Relaxed structures: Sr2Zn3Ga4Si

Biaxial strain was applied to Sr2Zn3Ga4Si in the (001) plane. Positive strain is tensile. Indices refer to the conventional cell of the ordered crystal (P-4m2). The atoms and the rest of the lattice relaxed, so that the only stress is the imposed one.

Sr2Zn3Ga4Si (P-4m2), relaxed in PBEsol (VASP):
{"group": "P-4m2", "cell": {"a": 4.287, "c": 10.671}, "sites": [["Ga", "1c", 0.5, 0.5, 0.5], ["Ga", "1d", 0, 0, 0.5], ["Ga", "2g", 0, 0.5, 0.8668], ["Si", "1b", 0.5, 0.5, 0], ["Sr", "2g", 0, 0.5, 0.2472], ["Zn", "1a", 0, 0, 0], ["Zn", "2g", 0, 0.5, 0.6332]]}

Sr2Zn3Ga4Si (P-4m2), -1.6% biaxial strain in the (001) plane, relaxed in r2SCAN (VASP):
{"group": "P-4m2", "cell": {"a": 4.251, "c": 10.904}, "sites": [["Ga", "1c", 0.5, 0.5, 0.5], ["Ga", "1d", 0, 0, 0.5], ["Ga", "2g", 0, 0.5, 0.8662], ["Si", "1b", 0.5, 0.5, 0], ["Sr", "2g", 0, 0.5, 0.2488], ["Zn", "1a", 0, 0, 0], ["Zn", "2g", 0, 0.5, 0.6342]]}

Sr2Zn3Ga4Si (P-4m2), -1.6% biaxial strain in the (001) plane, relaxed in PBEsol (VASP):
{"group": "P-4m2", "cell": {"a": 4.219, "c": 10.814}, "sites": [["Ga", "1c", 0.5, 0.5, 0.5], ["Ga", "1d", 0, 0, 0.5], ["Ga", "2g", 0, 0.5, 0.8653], ["Si", "1b", 0.5, 0.5, 0], ["Sr", "2g", 0, 0.5, 0.2482], ["Zn", "1a", 0, 0, 0], ["Zn", "2g", 0, 0.5, 0.6345]]}

Sr2Zn3Ga4Si (P-4m2), -0.8% biaxial strain in the (001) plane, relaxed in r2SCAN (VASP):
{"group": "P-4m2", "cell": {"a": 4.285, "c": 10.82}, "sites": [["Ga", "1c", 0.5, 0.5, 0.5], ["Ga", "1d", 0, 0, 0.5], ["Ga", "2g", 0, 0.5, 0.8669], ["Si", "1b", 0.5, 0.5, 0], ["Sr", "2g", 0, 0.5, 0.2484], ["Zn", "1a", 0, 0, 0], ["Zn", "2g", 0, 0.5, 0.6332]]}

Sr2Zn3Ga4Si (P-4m2), -0.8% biaxial strain in the (001) plane, relaxed in PBEsol (VASP):
{"group": "P-4m2", "cell": {"a": 4.253, "c": 10.739}, "sites": [["Ga", "1c", 0.5, 0.5, 0.5], ["Ga", "1d", 0, 0, 0.5], ["Ga", "2g", 0, 0.5, 0.866], ["Si", "1b", 0.5, 0.5, 0], ["Sr", "2g", 0, 0.5, 0.2478], ["Zn", "1a", 0, 0, 0], ["Zn", "2g", 0, 0.5, 0.6337]]}

Sr2Zn3Ga4Si (P-4m2), +0.8% biaxial strain in the (001) plane, relaxed in r2SCAN (VASP):
{"group": "P-4m2", "cell": {"a": 4.354, "c": 10.696}, "sites": [["Ga", "1c", 0.5, 0.5, 0.5], ["Ga", "1d", 0, 0, 0.5], ["Ga", "2g", 0, 0.5, 0.868], ["Si", "1b", 0.5, 0.5, 0], ["Sr", "2g", 0, 0.5, 0.2475], ["Zn", "1a", 0, 0, 0], ["Zn", "2g", 0, 0.5, 0.6321]]}

Sr2Zn3Ga4Si (P-4m2), +0.8% biaxial strain in the (001) plane, relaxed in PBEsol (VASP):
{"group": "P-4m2", "cell": {"a": 4.322, "c": 10.603}, "sites": [["Ga", "1c", 0.5, 0.5, 0.5], ["Ga", "1d", 0, 0, 0.5], ["Ga", "2g", 0, 0.5, 0.8679], ["Si", "1b", 0.5, 0.5, 0], ["Sr", "2g", 0, 0.5, 0.2467], ["Zn", "1a", 0, 0, 0], ["Zn", "2g", 0, 0.5, 0.6328]]}

Sr2Zn3Ga4Si (P-4m2), +1.6% biaxial strain in the (001) plane, relaxed in r2SCAN (VASP):
{"group": "P-4m2", "cell": {"a": 4.389, "c": 10.639}, "sites": [["Ga", "1c", 0.5, 0.5, 0.5], ["Ga", "1d", 0, 0, 0.5], ["Ga", "2g", 0, 0.5, 0.8689], ["Si", "1b", 0.5, 0.5, 0], ["Sr", "2g", 0, 0.5, 0.247], ["Zn", "1a", 0, 0, 0], ["Zn", "2g", 0, 0.5, 0.6318]]}

Sr2Zn3Ga4Si (P-4m2), +1.6% biaxial strain in the (001) plane, relaxed in PBEsol (VASP):
{"group": "P-4m2", "cell": {"a": 4.356, "c": 10.534}, "sites": [["Ga", "1c", 0.5, 0.5, 0.5], ["Ga", "1d", 0, 0, 0.5], ["Ga", "2g", 0, 0.5, 0.8692], ["Si", "1b", 0.5, 0.5, 0], ["Sr", "2g", 0, 0.5, 0.2462], ["Zn", "1a", 0, 0, 0], ["Zn", "2g", 0, 0.5, 0.6325]]}

Sr2Zn3Ga4Si (P-4m2), +1.6% biaxial strain in the (001) plane, other dimensions held, relaxed in r2SCAN (VASP):
{"group": "P-4m2", "cell": {"a": 4.389, "c": 10.756}, "sites": [["Ga", "1c", 0.5, 0.5, 0.5], ["Ga", "1d", 0, 0, 0.5], ["Ga", "2g", 0, 0.5, 0.8685], ["Si", "1b", 0.5, 0.5, 0], ["Sr", "2g", 0, 0.5, 0.2472], ["Zn", "1a", 0, 0, 0], ["Zn", "2g", 0, 0.5, 0.632]]}

Sr2Zn3Ga4Si (P-4m2), +1.6% biaxial strain in the (001) plane, other dimensions held, relaxed in PBEsol (VASP):
{"group": "P-4m2", "cell": {"a": 4.356, "c": 10.671}, "sites": [["Ga", "1c", 0.5, 0.5, 0.5], ["Ga", "1d", 0, 0, 0.5], ["Ga", "2g", 0, 0.5, 0.8686], ["Si", "1b", 0.5, 0.5, 0], ["Sr", "2g", 0, 0.5, 0.2462], ["Zn", "1a", 0, 0, 0], ["Zn", "2g", 0, 0.5, 0.6327]]}
